Crystal record: SrCaMg4O6 (C2/m)

This crystal was derived from BaMg2O3 (Immm) by replacing Ba by Sr, then replacing 50% of the Sr by Ca in an ordered pattern.

How was it computed?
VASP relaxed the cell in r2SCAN, with PBE PAW potentials (O, Mg, Ca_sv, Sr_sv), a 520 eV cutoff, Gaussian smearing of 0.02 eV. That geometry also served for the hybrid HSE06 (Quantum ESPRESSO). A copy was also relaxed with PBEsol (VASP).

Computing times, on virtual CPUs of a shared Intel Xeon server
Method | k-points | One run
r2SCAN (VASP) | 6×5×6 | not given
PBEsol (VASP) | 6×5×6 | not given
mBEEF (VASP) | 6×5×6 | not given
r2SCAN+rVV10 (VASP) | 6×5×6 | not given
HSE06 (Quantum ESPRESSO) | 3×3×3 | 16 min on 16 CPUs
DD-r2SCANH (VASP) | 3×3×3 | not given
HSE06+BSE (VASP) | 5×5×5 | not given
One run is the wall time to compute the 12-atom cell from scratch, at fixed geometry with those k-points, plus any analysis of its bands, orbitals and charges, which differs between methods. One run of DD-r2SCANH (VASP) leaves out the run for its permittivity. The time of a method with +BSE in its name includes its semilocal bands and screening, but not the run whose gap it borrows.

What does the calculation predict?
Band gap (eV): r2SCAN gives 4.08, HSE06 gives 4.93, PBEsol gives 3.29
Formation energy (eV/atom): r2SCAN gives −2.957, PBEsol gives −2.752
Volume per atom (Å³): r2SCAN gives 11.79, PBEsol gives 11.78
Bulk modulus (GPa): r2SCAN gives 127, PBEsol gives 122
Harmonic-mean electron mass (m_e): r2SCAN gives 0.430, PBEsol gives 0.381

In r2SCAN the gap is direct in this ordered cell; the valence edge is mainly O p. The hybrid DD-r2SCANH in the program VASP disagrees on the band gap, giving 6.43 eV. Excitons were added by the Bethe-Salpeter equation (HSE06+BSE, in VASP), on PBEsol bands moved rigidly to the gap of HSE06. The equation's k-mesh and limited bands can put its refractive index 5% off, or 10% near the absorption edge. HSE06's gap is often 1 to 3 eV too narrow in a wide-gap crystal, and about 1 eV in a thin film, which puts the excitons too low by as much, and an index up to 15% too high. In HSE06+BSE, the mean refractive index at 589 nm is 1.94.

What is known of its stability?
At 0 K, PBEsol finds it unstable, with imaginary vibration at the zone centre (down to 100i cm⁻¹).

Where are the atoms?
{"space_group": "C2/m (No. 12)", "abc_angstrom": [5.26, 10.494, 5.26], "angles": [90, 102.86, 90], "sites": [["O", "2c", 0, 0, 0.5], ["O", "2b", 0, 0.5, 0], ["O", "8j", 0.2463, 0.1973, 0.2482], ["Mg", "4h", 0, 0.1889, 0.5], ["Mg", "4g", 0, 0.3109, 0], ["Ca", "2a", 0, 0, 0], ["Sr", "2d", 0, 0.5, 0.5]]}